Relaxed structures: ZrNiAl

Films of ZrNiAl with (10-10) faces were cut to different thicknesses. Each has the bulk's composition, and bare surfaces. Indices refer to the conventional cell of the ordered crystal (P-62m). The in-plane lattice was held at the bulk's, and all atoms relaxed.

The (10-10) surface of ZrNiAl (P-62m), 6.0 Å film, relaxed in PBE (VASP):
9
Lattice="6.8815 0 0 0 3.5285 0 0 0 17.8836" pbc="T T F"
Zr 1.99 1.764 6.683
Ni 0.03 0 7.12
Al 4.33 0 7.381
Al 1.75 0 8.942
Ni 3.422 1.764 8.942
Zr 6.215 1.764 8.942
Al 4.33 0 10.503
Ni 0.03 0 10.763
Zr 1.99 1.764 11.201

The (10-10) surface of ZrNiAl (P-62m), 11.9 Å film, relaxed in PBE (VASP):
18
Lattice="6.8815 0 0 0 3.5285 0 0 0 23.8434" pbc="T T F"
Zr 1.989 1.764 6.666
Ni 0.056 0 7.102
Al 4.337 0 7.349
Ni 3.431 1.764 8.928
Zr 6.228 1.764 8.901
Al 1.731 0 8.997
Al 4.29 0 10.422
Ni 6.874 0 10.923
Zr 2.031 1.764 11.4
Zr 5.471 1.764 12.443
Ni 3.434 0 12.921
Al 0.849 0 13.421
Al 5.172 0 14.847
Zr 2.787 1.764 14.943
Ni 6.872 1.764 14.915
Al 0.897 0 16.494
Ni 3.497 0 16.741
Zr 5.43 1.764 17.178

The (10-10) surface of ZrNiAl (P-62m), 17.9 Å film, relaxed in PBE (VASP):
27
Lattice="6.8815 0 0 0 3.5285 0 0 0 29.8033" pbc="T T F"
Zr 1.991 1.764 6.651
Ni 0.059 0 7.098
Al 4.341 0 7.34
Ni 3.431 1.764 8.919
Zr 6.233 1.764 8.898
Al 1.734 0 8.989
Al 4.297 0 10.417
Ni 6.879 0 10.928
Zr 2.039 1.764 11.39
Zr 5.464 1.764 12.453
Ni 3.433 0 12.918
Al 0.844 0 13.417
Al 5.163 0 14.902
Zr 2.81 1.764 14.902
Ni 6.877 1.764 14.902
Al 0.844 0 16.386
Ni 3.433 0 16.885
Zr 5.464 1.764 17.35
Zr 2.039 1.764 18.413
Ni 6.879 0 18.875
Al 4.297 0 19.387
Al 1.734 0 20.814
Ni 3.431 1.764 20.885
Zr 6.233 1.764 20.905
Al 4.341 0 22.463
Ni 0.059 0 22.706
Zr 1.991 1.764 23.152
